B4NPAs2 (R3m)

B4NPAs2 was derived from Ga4NPAs2 (R3m; itself made from GaP by substitution) by replacing Ga by B.

Method
We optimised the atoms and lattice with plane-wave PBE in VASP, keeping the symmetry. For comparison we relaxed it with the machine-learned potential PET-OMat-S.

Computing times, on virtual CPUs of a shared server
Method | k-points | One run
PBE (VASP) | 8×8×8 | 88 s on 1 CPU
PET-OMat-S | n/a | under 1 s on 1 CPU
One run is the wall time to compute the 8-atom cell from scratch, at fixed geometry with those k-points, plus any analysis of its bands, orbitals and charges, which differs between methods.

A machine-learned potential finds that this structure, once disturbed, distorts and gains at least 155 meV per atom. The formation energy's elemental references include orthorhombic P.

Properties
Property | PBE | PET-OMat-S
Formation energy (eV/atom) | 0.029 | 0.017
Volume per atom (Å³) | 11.49 | 11.48

It has no band gap in PBE.

Stability
At 0 K, PET-OMat-S finds it unstable against strain. In PBE it is unstable against its elements.

Structure
data_B4NPAs2
_symmetry_space_group_name_H-M 'R3m'
_symmetry_Int_Tables_number 160
_cell_length_a 3.201
_cell_length_b 3.201
_cell_length_c 31.077
_cell_angle_alpha 90
_cell_angle_beta 90
_cell_angle_gamma 120
loop_
_atom_site_label
_atom_site_fract_x
_atom_site_fract_y
_atom_site_fract_z
N1 0 0 0.9386
P1 0 0 0.1931
B1 0 0 0.9889
B2 0 0 0.2557
B3 0 0 0.506
B4 0 0 0.7478
As1 0 0 0.4386
As2 0 0 0.6814